Relaxed structures: In2SeS

In In2SeS, a fraction x of the S atoms was replaced by Te. Every composition used one cell of 12 atoms with 3 of these sites, and the atoms and the lattice relaxed.

In2SeS (Cm), relaxed in PBE+D3(BJ):
{"group": "Cm", "cell": {"a": 6.857, "b": 3.959, "c": 8.476, "beta": 105.62}, "sites": [["In", "2a", 0.3851, 0.5, 0.655], ["In", "2a", 0.4991, 0.5, 0.9974], ["S", "2a", 0.1719, 0, 0.5151], ["Se", "2a", 0.3863, 0, 0.1593]]}

In2SeTe (Cm), relaxed in PBE+D3(BJ):
{"group": "Cm", "cell": {"a": 7.257, "b": 4.189, "c": 8.819, "beta": 105.87}, "sites": [["In", "2a", 0.0011, 0, 0.0037], ["In", "2a", 0.3917, 0.5, 0.6747], ["Se", "2a", 0.3816, 0, 0.1458], ["Te", "2a", 0.1679, 0, 0.5027]]}
